Orthorhombic AlVO4 from first principles

The starting structure is a calculated one from the Alexandria database (agm002172882).

How was it computed?
The geometry is from r2SCAN (VASP, 520 eV cutoff) under symmetry constraints. Single-point runs followed with the hybrid HSE06 (VASP). Values from PBEsol (Quantum ESPRESSO) follow a separate relaxation.

Computing times, on virtual CPUs of a shared Intel Xeon server
Method | k-points | One run
r2SCAN (VASP) | 5×5×4 | not given
PBEsol (Quantum ESPRESSO) | 5×5×4 | 2.3 min on 2 CPUs
mBJ (VASP) | 5×5×4 | not given
TM (VASP) | 5×5×4 | not given
r2SCAN0 (VASP) | 3×3×2 | not given
HSE06 (VASP) | 3×3×2 | not given
HSE06+BSE (VASP) | 5×5×4 | not given
One run is the wall time to compute the 12-atom cell from scratch, at fixed geometry with those k-points, plus any analysis of its bands, orbitals and charges, which differs between methods. The time of a method with +BSE in its name includes its semilocal bands and screening, but not the run whose gap it borrows.

The thermal expansion is from quasi-harmonic theory to first order, for the perfect crystal. Against 74 measured crystals, r2SCAN's mean coefficient was typically 10% off, and one time in ten 30% or more. PBEsol's was no worse, at 9% and 21%. The phonons were computed in supercells, with k-meshes of their own. The learned potential's expansion is only a rough guide: typically 10% off PBEsol's, and at times a third or more.

Where are the atoms?
Orthorhombic, Cmcm (No. 63), with a = 5.498 Å, b = 8.069 Å, c = 5.824 Å
O 8f (0, 0.233, 0.525), 8g (0.228, 0.019, 1/4)
Al 4a (0, 0, 0)
V 4c (0, 0.642, 1/4)

What is known of its stability?
At 0 K, r2SCAN finds no imaginary vibration at the zone centre.

What does the calculation predict?
Method | Band gap (eV) | Formation energy (eV/atom) | Volume per atom (Å³) | Mean linear thermal expansion coefficient at 300 K (10⁻⁶/K)
r2SCAN | 3.48 | −2.877 | 10.77 | 5.50
HSE06 | 4.70 | n/a | n/a | n/a
PBEsol | 3.16 | −2.671 | 10.79 | 5.80

In r2SCAN the gap is direct; the valence edge is mainly O p; the conduction edge is mainly V d. PBEsol+DMFT in the program w2dynamics has no result, as its self-consistent loop didn't settle. Excitons were added by the Bethe-Salpeter equation (HSE06+BSE, in VASP), on PBEsol bands moved rigidly to the gap of HSE06. In tests, such excitons' binding energies lay up to 35% above those of published calculations. The ions are held still. In a polar crystal their screening weakens the real binding, at times severalfold if it is well under 1 eV. The equation's k-mesh and limited bands can put its refractive index 5% off, or 10% near the absorption edge. HSE06's gap is often 1 to 3 eV too narrow in a wide-gap crystal, and about 1 eV in a thin film, which puts the excitons too low by as much, and an index up to 15% too high. In HSE06+BSE, the lowest direct exciton's binding energy is 1.28 eV, the lowest bright exciton's energy is 3.41 eV and the mean refractive index at 589 nm is 2.11. The binding energy counts from the smallest direct gap, and that exciton is bright.